Relaxed structures: LaIrGe2Si

Films of LaIrGe2Si with (100) faces were cut to different thicknesses. Each has the bulk's composition, and bare surfaces. Indices refer to the conventional cell of the ordered crystal (I4mm). The in-plane lattice was held at the bulk's, and all atoms relaxed.

LaIrGe2Si (I4mm), relaxed in PBEsol:
{"group": "I4mm", "cell": {"a": 4.375, "c": 9.895}, "sites": [["Ge", "4b", 0, 0.5, 0.2653], ["Ir", "2a", 0, 0, 0.652], ["La", "2a", 0, 0, 0.0011], ["Si", "2a", 0, 0, 0.4189]]}

LaIrGe2Si (I4mm), relaxed in r2SCAN+SOC:
{"group": "I4mm", "cell": {"a": 4.416, "c": 9.919}, "sites": [["Ge", "4b", 0, 0.5, 0.2647], ["Ir", "2a", 0, 0, 0.6526], ["La", "2a", 0, 0, 0.0012], ["Si", "2a", 0, 0, 0.4192]]}

The (100) surface of LaIrGe2Si (I4mm), 4.4 Å film, relaxed in r2SCAN:
10
Lattice="9.9378 0 0 0 4.4134 0 0 0 15.1879" pbc="T T F"
Ge 7.65 0 6.209
Ge 2.566 0 6.35
La 5.067 2.207 6.587
Si 9.084 2.207 6.635
Ir 1.496 2.207 6.786
Ir 6.465 0 8.402
La 0.098 0 8.601
Si 4.115 0 8.553
Ge 7.535 2.207 8.838
Ge 2.681 2.207 8.979

The (100) surface of LaIrGe2Si (I4mm), 4.4 Å film, relaxed in PBEsol:
10
Lattice="9.8948 0 0 0 4.375 0 0 0 15.1879" pbc="T T F"
Ge 7.599 0 6.204
Ge 2.581 0 6.366
La 5.049 2.188 6.638
Si 9.032 2.188 6.615
Ir 1.49 2.188 6.783
Ir 6.437 0 8.405
La 0.102 0 8.549
Si 4.084 0 8.573
Ge 7.529 2.188 8.822
Ge 2.652 2.188 8.984

The (100) surface of LaIrGe2Si (I4mm), 4.4 Å film, relaxed in r2SCAN+SOC:
10
Lattice="9.9189 0 0 0 4.4156 0 0 0 15.1879" pbc="T T F"
Ge 7.631 0 6.23
Ge 2.562 0 6.353
La 5.056 2.208 6.589
Si 9.068 2.208 6.633
Ir 1.496 2.208 6.76
Ir 6.456 0 8.428
La 0.097 0 8.599
Si 4.109 0 8.555
Ge 7.522 2.208 8.835
Ge 2.672 2.208 8.957

The (100) surface of LaIrGe2Si (I4mm), 6.6 Å film, relaxed in r2SCAN:
15
Lattice="9.9378 0 0 0 4.4134 0 0 0 17.3758" pbc="T T F"
Ge 2.525 0 6.38
Ge 7.589 0 6.371
Si 9.09 2.207 6.479
Ir 1.485 2.207 6.632
La 5.043 2.207 6.636
La 0.027 0 8.688
Si 4.207 0 8.688
Ir 6.537 0 8.688
Ge 2.716 2.207 8.688
Ge 7.668 2.207 8.688
Ir 1.485 2.207 10.743
La 5.043 2.207 10.74
Si 9.09 2.207 10.897
Ge 2.525 0 10.996
Ge 7.589 0 11.005

The (100) surface of LaIrGe2Si (I4mm), 6.6 Å film, relaxed in PBEsol:
15
Lattice="9.8948 0 0 0 4.375 0 0 0 17.3758" pbc="T T F"
Ge 2.54 0 6.411
Ge 7.546 0 6.381
Si 9.043 2.188 6.491
Ir 1.475 2.188 6.636
La 5.028 2.188 6.674
La 0.023 0 8.688
Si 4.173 0 8.688
Ir 6.502 0 8.688
Ge 2.704 2.188 8.688
Ge 7.64 2.188 8.688
Ir 1.475 2.188 10.74
La 5.028 2.188 10.702
Si 9.043 2.188 10.885
Ge 2.54 0 10.965
Ge 7.546 0 10.994

The (100) surface of LaIrGe2Si (I4mm), 6.6 Å film, relaxed in r2SCAN+SOC:
15
Lattice="9.9189 0 0 0 4.4156 0 0 0 17.3758" pbc="T T F"
Ge 2.517 0 6.364
Ge 7.579 0 6.374
Si 9.077 2.208 6.484
Ir 1.487 2.208 6.623
La 5.03 2.208 6.637
La 0.035 0 8.688
Si 4.192 0 8.688
Ir 6.523 0 8.688
Ge 2.703 2.208 8.688
Ge 7.651 2.208 8.688
La 5.03 2.208 10.739
Ir 1.487 2.208 10.752
Si 9.077 2.208 10.892
Ge 2.517 0 11.012
Ge 7.579 0 11.001

The (100) surface of LaIrGe2Si (I4mm), 8.8 Å film, relaxed in r2SCAN:
20
Lattice="9.9378 0 0 0 4.4134 0 0 0 19.5637" pbc="T T F"
Ge 2.502 0 6.302
Ge 7.602 0 6.347
Si 9.095 2.207 6.436
Ir 1.466 2.207 6.634
La 4.985 2.207 6.663
La 0.059 0 8.645
Ge 7.656 2.207 8.633
Si 4.202 0 8.695
Ir 6.53 0 8.659
Ge 2.661 2.207 8.715
Ge 7.63 0 10.849
Ge 2.687 0 10.931
Ir 1.561 2.207 10.905
La 5.028 2.207 10.919
Si 9.171 2.207 10.869
La 0.016 0 12.9
Ir 6.435 0 12.93
Si 4.126 0 13.127
Ge 2.633 2.207 13.217
Ge 7.47 2.207 13.262

The (100) surface of LaIrGe2Si (I4mm), 8.8 Å film, relaxed in PBEsol:
20
Lattice="9.8948 0 0 0 4.375 0 0 0 19.5637" pbc="T T F"
Ge 2.538 0 6.371
Ge 7.563 0 6.371
Si 9.046 2.188 6.462
Ir 1.459 2.188 6.651
La 4.974 2.188 6.712
Ge 7.622 2.188 8.644
La 0.054 0 8.661
Si 4.163 0 8.698
Ir 6.489 0 8.665
Ge 2.648 2.188 8.727
Ge 7.595 0 10.837
Ge 2.675 0 10.919
Ir 1.541 2.188 10.899
La 5.001 2.188 10.903
Si 9.111 2.188 10.866
La 0.026 0 12.851
Ir 6.406 0 12.913
Si 4.098 0 13.101
Ge 2.616 2.188 13.193
Ge 7.486 2.188 13.193

The (100) surface of LaIrGe2Si (I4mm), 8.8 Å film, relaxed in r2SCAN+SOC:
20
Lattice="9.9189 0 0 0 4.4156 0 0 0 19.5637" pbc="T T F"
Ge 2.497 0 6.304
Ge 7.591 0 6.349
Si 9.078 2.208 6.439
Ir 1.467 2.208 6.63
La 4.971 2.208 6.663
La 0.061 0 8.649
Ge 7.636 2.208 8.635
Si 4.192 0 8.69
Ir 6.518 0 8.658
Ge 2.656 2.208 8.716
Ge 7.615 0 10.848
Ge 2.676 0 10.929
Ir 1.559 2.208 10.906
La 5.021 2.208 10.914
Si 9.152 2.208 10.874
La 0.011 0 12.901
Ir 6.427 0 12.933
Si 4.119 0 13.125
Ge 2.632 2.208 13.215
Ge 7.457 2.208 13.259
